Relaxed structures: NbMoNi2Al4

One point defect at a time was put into NbMoNi2Al4: Al vacancy (next to 4 Al, 4 Nb and 4 Ni); Mo vacancy. The perfect cell has 32 atoms. Its lattice was held, and the atoms relaxed.

NbMoNi2Al4 (P-4m2), relaxed in r2SCAN:
{"group": "P-4m2", "cell": {"a": 3.691, "c": 8.306}, "sites": [["Al", "1b", 0.5, 0.5, 0], ["Al", "1d", 0, 0, 0.5], ["Al", "2g", 0, 0.5, 0.7546], ["Mo", "1a", 0, 0, 0], ["Nb", "1c", 0.5, 0.5, 0.5], ["Ni", "2g", 0, 0.5, 0.2591]]}

NbMoNi2Al4 (P-4m2), relaxed in PBEsol:
{"group": "P-4m2", "cell": {"a": 3.68, "c": 8.273}, "sites": [["Al", "1b", 0.5, 0.5, 0], ["Al", "1d", 0, 0, 0.5], ["Al", "2g", 0, 0.5, 0.7539], ["Mo", "1a", 0, 0, 0], ["Nb", "1c", 0.5, 0.5, 0.5], ["Ni", "2g", 0, 0.5, 0.2554]]}

NbMoNi2Al4 (P-4m2), relaxed in r2SCAN+SOC:
{"group": "P-4m2", "cell": {"a": 3.692, "c": 8.303}, "sites": [["Al", "1b", 0.5, 0.5, 0], ["Al", "1d", 0, 0, 0.5], ["Al", "2g", 0, 0.5, 0.7546], ["Mo", "1a", 0, 0, 0], ["Nb", "1c", 0.5, 0.5, 0.5], ["Ni", "2g", 0, 0.5, 0.2587]]}

A neutral Al vacancy (next to 4 Al, 4 Nb and 4 Ni) in NbMoNi2Al4 (P-4m2), 32-atom cell, relaxed in r2SCAN:
{"group": "I-4m2", "cell": {"a": 7.381, "c": 16.612}, "sites": [["Al", "2b", 0, 0, 0.5], ["Al", "4f", 0, 0.5, 0.5006], ["Al", "8h", 0.2495, 0.2505, 0.25], ["Al", "8i", 0, 0.246, 0.6255], ["Al", "8i", 0, 0.2689, 0.1289], ["Mo", "2c", 0, 0.5, 0.25], ["Mo", "2d", 0, 0.5, 0.75], ["Mo", "4e", 0, 0, 0.2441], ["Nb", "8g", 0.2297, 0.2297, 0], ["Ni", "8i", 0, 0.2403, 0.3852], ["Ni", "8i", 0, 0.241, 0.8764]]}

A neutral Al vacancy (next to 4 Al, 4 Nb and 4 Ni) in NbMoNi2Al4 (P-4m2), 32-atom cell, relaxed in PBEsol:
{"group": "I-4m2", "cell": {"a": 7.36, "c": 16.547}, "sites": [["Al", "2b", 0, 0, 0.5], ["Al", "4f", 0, 0.5, 0.0004], ["Al", "8h", 0.2496, 0.2504, 0.25], ["Al", "8i", 0, 0.2467, 0.6251], ["Al", "8i", 0, 0.2658, 0.129], ["Mo", "2c", 0, 0.5, 0.25], ["Mo", "2d", 0, 0.5, 0.75], ["Mo", "4e", 0, 0, 0.2447], ["Nb", "8g", 0.2273, 0.2273, 0], ["Ni", "8i", 0, 0.2407, 0.385], ["Ni", "8i", 0, 0.2427, 0.8755]]}

A neutral Al vacancy (next to 4 Al, 4 Nb and 4 Ni) in NbMoNi2Al4 (P-4m2), 32-atom cell, relaxed in r2SCAN+SOC:
{"group": "I-4m2", "cell": {"a": 7.384, "c": 16.606}, "sites": [["Al", "2b", 0, 0, 0.5], ["Al", "4f", 0, 0.5, 0.5007], ["Al", "8h", 0.2495, 0.2505, 0.25], ["Al", "8i", 0, 0.2458, 0.6256], ["Al", "8i", 0, 0.2685, 0.1289], ["Mo", "2c", 0, 0.5, 0.25], ["Mo", "2d", 0, 0.5, 0.75], ["Mo", "4e", 0, 0, 0.2442], ["Nb", "8g", 0.2299, 0.2299, 0], ["Ni", "8i", 0, 0.2406, 0.3852], ["Ni", "8i", 0, 0.2413, 0.8765]]}

A neutral Mo vacancy in NbMoNi2Al4 (P-4m2), 32-atom cell, relaxed in r2SCAN:
{"group": "I-4m2", "cell": {"a": 7.381, "c": 16.612}, "sites": [["Al", "2c", 0, 0.5, 0.25], ["Al", "2d", 0, 0.5, 0.75], ["Al", "4e", 0, 0, 0.2528], ["Al", "8g", 0.232, 0.232, 0], ["Al", "8i", 0, 0.2407, 0.8744], ["Al", "8i", 0, 0.2589, 0.3819], ["Mo", "2b", 0, 0, 0.5], ["Mo", "4f", 0, 0.5, 0.5097], ["Nb", "8h", 0.2494, 0.2506, 0.75], ["Ni", "8i", 0, 0.2425, 0.6235], ["Ni", "8i", 0, 0.2571, 0.1281]]}

A neutral Mo vacancy in NbMoNi2Al4 (P-4m2), 32-atom cell, relaxed in PBEsol:
{"group": "I-4m2", "cell": {"a": 7.36, "c": 16.547}, "sites": [["Al", "2c", 0, 0.5, 0.25], ["Al", "2d", 0, 0.5, 0.75], ["Al", "4e", 0, 0, 0.2459], ["Al", "8g", 0.2311, 0.2311, 0.5], ["Al", "8i", 0, 0.2395, 0.3741], ["Al", "8i", 0, 0.2579, 0.8816], ["Mo", "2a", 0, 0, 0], ["Mo", "4f", 0, 0.5, 0.0096], ["Nb", "8h", 0.2494, 0.2506, 0.25], ["Ni", "8i", 0, 0.2441, 0.1222], ["Ni", "8i", 0, 0.2577, 0.6272]]}

A neutral Mo vacancy in NbMoNi2Al4 (P-4m2), 32-atom cell, relaxed in r2SCAN+SOC:
{"group": "I-4m2", "cell": {"a": 7.384, "c": 16.606}, "sites": [["Al", "2c", 0, 0.5, 0.25], ["Al", "2d", 0, 0.5, 0.75], ["Al", "4e", 0, 0, 0.2524], ["Al", "8g", 0.2324, 0.2324, 0], ["Al", "8i", 0, 0.2416, 0.8746], ["Al", "8i", 0, 0.2584, 0.3818], ["Mo", "2b", 0, 0, 0.5], ["Mo", "4f", 0, 0.5, 0.509], ["Nb", "8h", 0.2494, 0.2506, 0.75], ["Ni", "8i", 0, 0.2428, 0.624], ["Ni", "8i", 0, 0.257, 0.1282]]}
